Relaxed structures: CrP4

Films of CrP4 with (001) faces were cut to different thicknesses. Each has the bulk's composition, and bare surfaces. The in-plane lattice was held at the bulk's, and all atoms relaxed.

CrP4 (C2/c), relaxed in PBEsol:
{"group": "C2/c", "cell": {"a": 5.148, "b": 10.646, "c": 5.624, "beta": 110.15}, "sites": [["Cr", "4e", 0, 0.0585, 0.75], ["P", "8f", 0.2274, 0.284, 0.308], ["P", "8f", 0.2286, 0.4094, 0.8254]]}

The (001) surface of CrP4 (C2/c), 5.3 Å film, relaxed in PBEsol:
10
Lattice="5.1462 0 0 -2.5731 5.3244 0 0 0 16.4348" pbc="T T F"
P -1.016 2.27 6.479
P 1.535 4.429 6.634
Cr 0.407 0.67 7.133
P 2.02 2.331 7.085
P -0.602 4.368 7.099
P -0.035 0.956 9.335
Cr -1.043 4.655 9.302
P 2.49 2.993 9.35
P 2.975 0.895 9.801
P 0.379 3.055 9.956

The (001) surface of CrP4 (C2/c), 5.3 Å film, relaxed in r2SCAN:
10
Lattice="5.181 0 0 -2.5905 5.3559 0 0 0 16.4348" pbc="T T F"
P -1.017 2.329 6.445
P 1.549 4.48 6.601
Cr 0.413 0.688 7.124
P 2.07 2.398 7.093
P -0.585 4.421 7.096
P -0.056 0.935 9.339
P 2.471 2.958 9.342
Cr -1.054 4.668 9.31
P 2.991 0.876 9.833
P 0.376 3.027 9.989

The (001) surface of CrP4 (C2/c), 7.9 Å film, spin-polarized, relaxed in PBEsol (doubtful):
15
Lattice="5.1462 0 0 -2.5731 5.3244 0 0 0 19.0746" pbc="T T F"
P -0.927 2.32 6.368
P 1.566 4.451 6.571
P 2.123 2.342 7.038
Cr 0.487 0.652 7.111
P -0.53 4.331 7.235
P -0.08 0.908 9.211
P 2.511 2.969 9.165
Cr -1.121 4.621 9.537
P 2.985 0.908 9.863
P 0.394 2.969 9.91
P -1.712 4.331 11.84
Cr 2.418 0.652 11.964
P 0.782 2.342 12.037
P 1.339 4.451 12.504
P 3.832 2.32 12.706

The (001) surface of CrP4 (C2/c), 7.9 Å film, spin-polarized, relaxed in r2SCAN (doubtful):
15
Lattice="5.181 0 0 -2.5905 5.3559 0 0 0 19.0746" pbc="T T F"
P -1.159 2.463 6.11
P 1.374 4.437 6.266
Cr 0.321 0.733 6.929
P 2.041 2.468 6.965
P -0.618 4.343 7.141
P 2.492 2.862 9.13
P -0.094 0.838 9.214
Cr -1.128 4.52 9.537
P 3.019 0.838 9.861
P 0.433 2.862 9.944
P -1.638 4.343 11.934
Cr 2.604 0.733 12.146
P 0.883 2.468 12.11
P 1.551 4.437 12.808
P -1.097 2.463 12.964

The (001) surface of CrP4 (C2/c), 10.6 Å film, spin-polarized, relaxed in PBEsol:
20
Lattice="5.1462 0 0 -2.5731 5.3244 0 0 0 21.7143" pbc="T T F"
P -0.906 2.319 6.366
P 1.575 4.434 6.504
P 2.139 2.336 7.028
Cr 0.5 0.642 7.123
P -0.504 4.332 7.233
P 2.533 2.969 9.132
P -0.092 0.913 9.217
Cr -1.101 4.653 9.548
P 0.412 2.998 9.829
P 2.989 0.951 9.955
P -1.689 4.374 11.759
P 0.889 2.326 11.886
Cr 2.401 0.672 12.167
P 1.393 4.411 12.497
P 3.913 2.355 12.583
P 1.804 0.992 14.481
Cr 0.801 4.683 14.591
P -0.839 2.989 14.686
P -0.275 0.891 15.21
P 2.207 3.005 15.349

The (001) surface of CrP4 (C2/c), 10.6 Å film, spin-polarized, relaxed in r2SCAN (doubtful):
20
Lattice="5.181 0 0 -2.5905 5.3559 0 0 0 21.7143" pbc="T T F"
P -1.159 2.661 6.085
P 1.349 4.596 6.257
Cr 0.314 0.9 6.861
P 2.044 2.633 6.938
P -0.626 4.511 7.173
P -0.126 0.944 9.137
P 2.505 3.014 9.102
Cr -1.132 4.67 9.602
P 0.408 2.984 9.825
P 2.988 0.958 9.852
P 0.901 2.372 11.889
P -1.679 4.398 11.863
Cr 2.441 0.686 12.112
P 3.985 2.342 12.612
P 1.436 4.411 12.577
P 1.935 0.845 14.542
P -0.735 2.723 14.776
Cr 0.995 4.456 14.853
P -0.04 0.76 15.457
P 2.469 2.695 15.63
